Relaxed structures: ZrFeCo4

In ZrFeCo4, a fraction x of the Fe atoms was replaced by Ru. Every composition used one cell of 24 atoms with 4 of these sites, and the atoms and the lattice relaxed.

Zr4Fe3RuCo16 (P-43m), spin-polarized, relaxed in PBEsol (VASP):
{"group": "P-43m", "cell": {"a": 6.656}, "sites": [["Co", "4e", 0.3746, 0.3746, 0.3746], ["Co", "12i", 0.1263, 0.1263, 0.3758], ["Fe", "3c", 0, 0.5, 0.5], ["Ru", "1a", 0, 0, 0], ["Zr", "4e", 0.2486, 0.2486, 0.7514]]}

Zr2FeRuCo8 (P-4m2), spin-polarized, relaxed in r2SCAN (VASP):
{"group": "P-4m2", "cell": {"a": 4.777, "c": 6.75}, "sites": [["Co", "4j", 0, 0.2485, 0.6256], ["Co", "4k", 0.2486, 0.5, 0.876], ["Fe", "1a", 0, 0, 0], ["Ru", "1c", 0.5, 0.5, 0.5], ["Zr", "2g", 0, 0.5, 0.2542]]}

Zr2FeRuCo8 (P-4m2), spin-polarized, relaxed in PBEsol (VASP):
{"group": "P-4m2", "cell": {"a": 4.713, "c": 6.67}, "sites": [["Co", "4j", 0, 0.2501, 0.6269], ["Co", "4k", 0.248, 0.5, 0.8761], ["Fe", "1a", 0, 0, 0], ["Ru", "1c", 0.5, 0.5, 0.5], ["Zr", "2g", 0, 0.5, 0.2529]]}

Zr4FeRu3Co16 (P-43m), spin-polarized, relaxed in PBEsol (VASP):
{"group": "P-43m", "cell": {"a": 6.675}, "sites": [["Co", "4e", 0.1258, 0.1258, 0.8742], ["Co", "12i", 0.1267, 0.3753, 0.6247], ["Fe", "1b", 0.5, 0.5, 0.5], ["Ru", "3d", 0, 0, 0.5], ["Zr", "4e", 0.2485, 0.2485, 0.2485]]}
